Computed properties of MgCdZn2O4 (P-42m)

The starting structure is that of ZnO (F-43m), with 1/4 of the Zn replaced by Mg and 1/4 of the Zn replaced by Cd in one ordered arrangement.

How was it computed?
GPAW relaxed the cell in PBE, with GPAW's PBE PAW data sets, plane waves to 800 eV, Gaussian smearing of 0.1 eV. That geometry also served for the hybrid PBE0@PBE (GPAW) and PBEsol (VASP). A copy was also relaxed with the machine-learned potential SevenNet-0.

Computing times, on virtual CPUs of a shared server
Method | k-points | One run
PBE (GPAW) | 8×8×8 | 2.7 min on 4 CPUs
PBEsol (VASP) | 8×8×8 | not given
TPSS (VASP) | 8×8×8 | not given
PBE0@PBE (GPAW) | 5×5×5 | 6.6 min on 6 CPUs
SevenNet-0 | n/a | under 1 s on 1 CPU
One run is the wall time to compute the 8-atom cell from scratch, at fixed geometry with those k-points, plus any analysis of its bands, orbitals and charges, which differs between methods.

Where are the atoms?
The crystal is tetragonal (P-42m). Its primitive cell in fractional coordinates:
a, b, c = 4.753, 4.753, 4.713 Å; α, β, γ = 90°, 90°, 90°
O 0.2324 0.2324 0.7352
O 0.7676 0.7676 0.7352
O 0.2324 0.7676 0.2648
O 0.7676 0.2324 0.2648
Mg 0 0 0
Zn 0 0.5 0.5
Zn 0.5 0 0.5
Cd 0.5 0.5 0

Mg has 4 O at 2.00 Å; Zn has 4 O at 2.02 Å; Cd has 4 O at 2.19 Å.

What does the calculation predict?
Property | Method and value
Band gap (eV) | PBE gives 0.82, PBE0@PBE gives 3.03, PBEsol gives 0.72
Formation energy (eV/atom) | PBE gives −1.587, SevenNet-0 gives −1.632
Volume per atom (Å³) | PBE gives 13.31, SevenNet-0 gives 13.47
Bulk modulus (GPa) | SevenNet-0 gives 116
Harmonic-mean electron mass (m_e) | PBE gives 0.171, PBEsol gives 0.157
Harmonic-mean hole mass (m_e) | PBE gives 0.49, PBEsol gives 0.44

In PBE the gap is direct; the valence edge is mainly O p.

What is known of its stability?
At 0 K, SevenNet-0 finds no imaginary vibration in a supercell of 64 atoms.